Crystal record: CoNi2Ga3 (P4/mmm)

The starting structure is a calculated one from the Alexandria database (agm003434270).

We optimised the atoms and lattice with plane-wave r2SCAN in our DFT code, keeping the symmetry. We then ran the hybrid HSE06 (our DFT code) on the result. For comparison we relaxed it with PBEsol (our DFT code) and the machine-learned potential SevenNet-0.

Computing times, on virtual CPUs of a shared AMD EPYC server
Method | k-points | One run
r2SCAN (our DFT code) | 14×14×4 | 51 s on 1 CPU
r2SCAN (GPAW) | 14×14×4 | not given
PBEsol (our DFT code) | 14×14×4 | 30 s on 1 CPU
r2SCAN+rVV10 (our DFT code) | 14×14×4 | 92 s on 2 CPUs
HSE06 (our DFT code) | 13×13×4 | 47 s on 6 CPUs
HSEsol (our DFT code) | 13×13×4 | 41 s on 6 CPUs
SevenNet-0 | n/a | under 1 s on 1 CPU
One run is the wall time to compute the 6-atom cell from scratch, at fixed geometry with those k-points, plus any analysis of its bands, orbitals and charges, which differs between methods.

The properties listed below are for a state with no moment on Co or Ni. HSE06 tends to make a metal's bands too wide and its moments too large, so a GGA is often nearer to measurement. The density of states is a broadened average over interpolated bands, and can be 20% or more from the value at the Fermi level itself.

data_CoNi2Ga3
_symmetry_space_group_name_H-M 'P4/mmm'
_symmetry_Int_Tables_number 123
_cell_length_a 2.815
_cell_length_b 2.815
_cell_length_c 8.925
_cell_angle_alpha 90
_cell_angle_beta 90
_cell_angle_gamma 90
loop_
_atom_site_label
_atom_site_fract_x
_atom_site_fract_y
_atom_site_fract_z
Co1 0 0 0
Ni1 0 0 0.3303
Ga1 0.5 0.5 0.5
Ga2 0.5 0.5 0.1644

Property | Method and value
Formation energy (eV/atom) | r2SCAN gives −0.294, PBEsol gives −0.381, SevenNet-0 gives −0.353
Volume per atom (Å³) | r2SCAN gives 11.79, PBEsol gives 11.73, SevenNet-0 gives 12.20
Bulk modulus (GPa) | PBEsol gives 184, SevenNet-0 gives 158
Density of states at E_F (states/eV per atom) | r2SCAN gives 0.48, HSE06 gives 0.26, PBEsol gives 0.54
Shear modulus (GPa) | PBEsol gives 56, SevenNet-0 gives 30
Debye temperature from elasticity (K) | PBEsol gives 367, SevenNet-0 gives 270
Highest phonon at Γ (cm⁻¹) | PBEsol gives 237, SevenNet-0 gives 220

It has no band gap in r2SCAN, and the states at the Fermi level are mainly Co d and Ni d. It has none in HSE06 or HSEsol either.

At 0 K, PBEsol finds no imaginary vibration at the zone centre.